Relaxed structures: ZrSe3

The amount of La in ZrSe3 was varied, by putting it in place of one Zr atom in cells of 32 and 16 atoms. In each cell the atoms and the lattice relaxed.

ZrSe3 (P21/m), relaxed in LDA (CP2K):
{"group": "P2_1/m", "cell": {"a": 5.296, "b": 3.686, "c": 9.312, "beta": 96.88}, "sites": [["Se", "2e", 0.1011, 0.75, 0.8367], ["Se", "2e", 0.2376, 0.75, 0.4444], ["Se", "2e", 0.449, 0.25, 0.1728], ["Zr", "2e", 0.284, 0.25, 0.6606]]}

La substituting for Zr in ZrSe3 (P21/m), 12.5% La, relaxed in r2SCAN+D3(BJ) (VASP):
32
Lattice="-5.4428 7.6321 -0.0087 -5.4428 -7.6321 -0.0087 4.1811 0 9.5247" pbc="T T T"
Se -6.28 -2.855 1.608
Se -6.299 0.954 1.591
Se -3.159 0.954 1.627
Se -0.814 0.954 1.623
Se -6.28 4.763 1.608
Se -3.181 -2.882 1.667
Se -8.642 0.954 1.671
Se -3.181 4.79 1.667
Zr -7.445 -0.957 3.247
Zr -1.98 -0.966 3.239
Zr -1.98 2.874 3.239
Zr -2.002 -4.767 3.256
Se -4.722 -4.651 4.21
Se 0.721 -1.073 4.218
Se -4.716 -0.959 4.166
Se -4.716 2.867 4.166
Se -1.991 -2.859 5.244
Se -7.369 0.954 5.217
Se -2.066 0.954 5.2
Se -1.991 4.767 5.244
Zr -4.715 0.954 6.118
Zr -4.716 -2.784 6.217
Zr -4.716 4.692 6.217
La 0.711 0.954 6.438
Se -0.416 -4.876 7.844
Se -3.518 -0.851 7.782
Se -5.859 -0.848 7.836
Se -3.518 2.759 7.782
Se -3.513 -4.427 7.996
Se 1.93 -1.298 8.005
Se -0.426 -1.31 8.088
Se -0.426 3.218 8.088

La substituting for Zr in ZrSe3 (P21/m), 12.5% La, relaxed in rev-vdW-DF2 (Quantum ESPRESSO):
32
Lattice="-5.4391 7.6113 -0.0117 -5.4391 -7.6113 -0.0117 4.1836 0 9.5527" pbc="T T T"
Se -6.245 -2.85 1.615
Se -6.276 0.951 1.582
Se -3.185 0.951 1.642
Se -0.8 0.951 1.614
Se -6.245 4.753 1.615
Se -3.196 -2.875 1.665
Se -8.66 0.951 1.681
Se -3.196 4.778 1.665
Zr -7.436 -0.956 3.241
Zr -1.979 -0.964 3.237
Zr -1.979 2.867 3.237
Zr -1.996 -4.753 3.253
Se -4.716 -4.633 4.208
Se 0.723 -1.075 4.22
Se -4.711 -0.96 4.166
Se -4.711 2.862 4.166
Se -7.36 0.951 5.233
Se -2.061 0.951 5.218
Se -1.988 -2.852 5.266
Se -1.988 4.755 5.266
Zr -4.708 0.951 6.143
Zr -4.711 -2.775 6.249
Zr -4.711 4.678 6.249
La 0.713 0.951 6.463
Se -3.485 -0.847 7.787
Se -3.485 2.75 7.787
Se -0.432 -4.862 7.864
Se -5.871 -0.847 7.852
Se -3.483 -4.42 8.017
Se 1.956 -1.289 8.028
Se -0.447 -1.296 8.119
Se -0.447 3.199 8.119

La substituting for Zr in ZrSe3 (P21/m), 12.5% La, relaxed in LDA (CP2K):
32
Lattice="-5.3061 7.5098 -0.0153 -5.3061 -7.5098 -0.0153 4.0879 0 9.3978" pbc="T T T"
Se -6.124 0.939 1.504
Se -0.779 0.939 1.531
Se -6.057 -2.815 1.577
Se -3.14 -2.834 1.627
Se -3.154 0.939 1.639
Se -6.057 4.692 1.577
Se -3.14 4.711 1.627
Se -8.496 0.939 1.679
Zr -1.944 -4.688 3.181
Zr -1.925 -0.951 3.163
Zr -7.25 -0.945 3.166
Zr -1.925 2.828 3.163
Se -4.597 -4.574 4.137
Se -4.591 -0.947 4.088
Se -4.591 2.825 4.088
Se 0.71 -1.059 4.153
Se -7.174 0.939 5.136
Se -1.998 0.939 5.124
Se -1.935 -2.813 5.175
Se -1.935 4.69 5.175
Zr -4.586 0.939 6.049
Zr -4.591 -2.732 6.154
Zr -4.591 4.609 6.154
La 0.703 0.939 6.399
Se -3.36 -0.833 7.647
Se -3.36 2.711 7.647
Se -0.433 -4.8 7.744
Se -5.739 -0.833 7.729
Se -3.366 -4.34 7.897
Se 1.94 -1.292 7.912
Se -0.453 -1.296 8.017
Se -0.453 3.173 8.017

La substituting for Zr in ZrSe3 (P21/m), 25% La, relaxed in r2SCAN+D3(BJ) (VASP):
16
Lattice="-5.5106 3.8563 -0.0306 5.5106 3.8563 0.0306 1.2396 3.8563 -9.6044" pbc="T T T"
Se 0.382 8.677 -7.982
Se 0.433 4.82 -7.925
Se -1.959 8.677 -7.884
Se 3.603 8.677 -7.944
Zr -0.757 6.749 -6.337
Zr 4.754 6.748 -6.307
Se -3.524 6.647 -5.462
Se 1.987 6.85 -5.431
Se -0.863 4.82 -4.373
Se 4.832 4.82 -4.327
Zr -3.529 4.82 -3.467
La 1.97 4.82 -3.323
Se -2.329 3.147 -1.596
Se -2.329 6.494 -1.596
Se 0.867 2.63 -1.456
Se 0.867 7.011 -1.456

La substituting for Zr in ZrSe3 (P21/m), 25% La, relaxed in rev-vdW-DF2 (Quantum ESPRESSO):
16
Lattice="-5.5076 3.8427 -0.0338 5.5076 3.8427 0.0338 1.2335 3.8427 -9.6102" pbc="T T T"
Se 0.393 8.646 -7.995
Se 0.448 4.803 -7.935
Se -1.989 8.646 -7.897
Se 3.574 8.646 -7.949
Zr -0.765 6.726 -6.351
Zr 4.743 6.724 -6.317
Se -3.53 6.606 -5.483
Se 1.978 6.844 -5.449
Se -0.876 4.803 -4.368
Se 4.828 4.803 -4.316
Zr -3.532 4.803 -3.419
La 1.959 4.803 -3.315
Se -2.291 3.107 -1.62
Se -2.291 6.5 -1.62
Se 0.855 2.65 -1.439
Se 0.855 6.957 -1.439

La substituting for Zr in ZrSe3 (P21/m), 25% La, relaxed in LDA (CP2K):
16
Lattice="-5.3673 3.7965 -0.0316 5.3673 3.7965 0.0316 1.2047 3.7965 -9.4213" pbc="T T T"
Se 0.393 8.542 -7.866
Se 0.45 4.746 -7.806
Se -1.982 8.542 -7.755
Se 3.443 8.542 -7.804
Zr -0.755 6.646 -6.251
Zr 4.613 6.641 -6.219
Se -3.45 6.517 -5.378
Se 1.917 6.771 -5.347
Se -0.864 4.746 -4.295
Se 4.701 4.746 -4.237
Zr -3.444 4.746 -3.306
La 1.899 4.746 -3.206
Se -2.17 3.064 -1.614
Se -2.17 6.427 -1.614
Se 0.844 2.62 -1.351
Se 0.844 6.872 -1.351
